Relaxed structures: RuRh3

Films of RuRh3 with (0001) faces were cut to different thicknesses. Each has the bulk's composition, and bare surfaces. The in-plane lattice was held at the bulk's, and all atoms relaxed.

RuRh3 (P63/mmc), relaxed in r2SCAN+SOC:
{"group": "P6_3/mmc", "cell": {"a": 5.41, "c": 4.32}, "sites": [["Rh", "6h", 0.1673, 0.3345, 0.75], ["Ru", "2c", "1/3", "2/3", 0.25]]}

The (0001) surface of RuRh3 (P63/mmc), 4.3 Å film, relaxed in r2SCAN:
8
Lattice="5.4087 0 0 -2.7043 4.684 0 0 0 15.1504" pbc="T T F"
Rh 1.371 0.792 6.521
Rh 4.038 0.792 6.521
Rh 2.704 3.101 6.521
Ru 0 3.123 6.594
Rh 0 1.583 8.629
Ru 2.704 1.561 8.557
Rh -1.333 3.892 8.629
Rh 1.333 3.892 8.629

The (0001) surface of RuRh3 (P63/mmc), 4.3 Å film, relaxed in PBEsol:
8
Lattice="5.3803 0 0 -2.6901 4.6595 0 0 0 15.1504" pbc="T T F"
Rh 1.362 0.786 6.528
Rh 4.019 0.786 6.528
Rh 2.69 3.087 6.528
Ru 0 3.106 6.587
Rh 0 1.572 8.622
Ru 2.69 1.553 8.563
Rh -1.328 3.873 8.622
Rh 1.328 3.873 8.622

The (0001) surface of RuRh3 (P63/mmc), 4.3 Å film, relaxed in r2SCAN+SOC:
8
Lattice="5.4095 0 0 -2.7048 4.6848 0 0 0 15.1504" pbc="T T F"
Rh 1.371 0.792 6.52
Rh 4.038 0.792 6.52
Rh 2.705 3.101 6.52
Ru 0 3.123 6.594
Rh 0 1.583 8.63
Ru 2.705 1.562 8.556
Rh -1.333 3.893 8.63
Rh 1.333 3.893 8.63

The (0001) surface of RuRh3 (P63/mmc), 6.5 Å film, relaxed in r2SCAN:
12
Lattice="5.4087 0 0 -2.7043 4.684 0 0 0 17.3008" pbc="T T F"
Rh 1.392 0.804 6.519
Rh 4.017 0.804 6.519
Rh 2.704 3.077 6.519
Ru 0 3.123 6.56
Rh 0 1.56 8.65
Ru 2.704 1.561 8.65
Rh -1.353 3.904 8.65
Rh 1.353 3.904 8.65
Ru 0 3.123 10.741
Rh 1.392 0.804 10.781
Rh 4.017 0.804 10.781
Rh 2.704 3.077 10.781

The (0001) surface of RuRh3 (P63/mmc), 6.5 Å film, relaxed in PBEsol:
12
Lattice="5.3803 0 0 -2.6901 4.6595 0 0 0 17.3008" pbc="T T F"
Rh 1.381 0.797 6.531
Rh 4 0.797 6.531
Rh 2.69 3.065 6.531
Ru 0 3.106 6.56
Rh 0 1.551 8.65
Ru 2.69 1.553 8.65
Rh -1.347 3.884 8.65
Rh 1.347 3.884 8.65
Ru 0 3.106 10.741
Rh 1.381 0.797 10.77
Rh 4 0.797 10.77
Rh 2.69 3.065 10.77

The (0001) surface of RuRh3 (P63/mmc), 6.5 Å film, relaxed in r2SCAN+SOC:
12
Lattice="5.4095 0 0 -2.7048 4.6848 0 0 0 17.3008" pbc="T T F"
Rh 1.391 0.803 6.519
Rh 4.019 0.803 6.519
Rh 2.705 3.079 6.519
Ru 0 3.123 6.558
Rh 0 1.562 8.65
Ru 2.705 1.562 8.65
Rh -1.352 3.904 8.65
Rh 1.352 3.904 8.65
Ru 0 3.123 10.743
Rh 1.391 0.803 10.782
Rh 4.019 0.803 10.782
Rh 2.705 3.079 10.782

The (0001) surface of RuRh3 (P63/mmc), 8.6 Å film, relaxed in r2SCAN+SOC:
16
Lattice="5.4095 0 0 -2.7048 4.6848 0 0 0 19.4512" pbc="T T F"
Rh 1.379 0.796 6.53
Rh 4.031 0.796 6.53
Ru 0 3.123 6.55
Rh 2.705 3.093 6.53
Ru 2.705 1.562 8.618
Rh 0 1.571 8.659
Rh -1.345 3.899 8.659
Rh 1.345 3.899 8.659
Rh 1.36 0.785 10.792
Rh 4.049 0.785 10.792
Ru 0 3.123 10.833
Rh 2.705 3.114 10.792
Rh 0 1.592 12.921
Ru 2.705 1.562 12.902
Rh -1.326 3.889 12.921
Rh 1.326 3.889 12.921
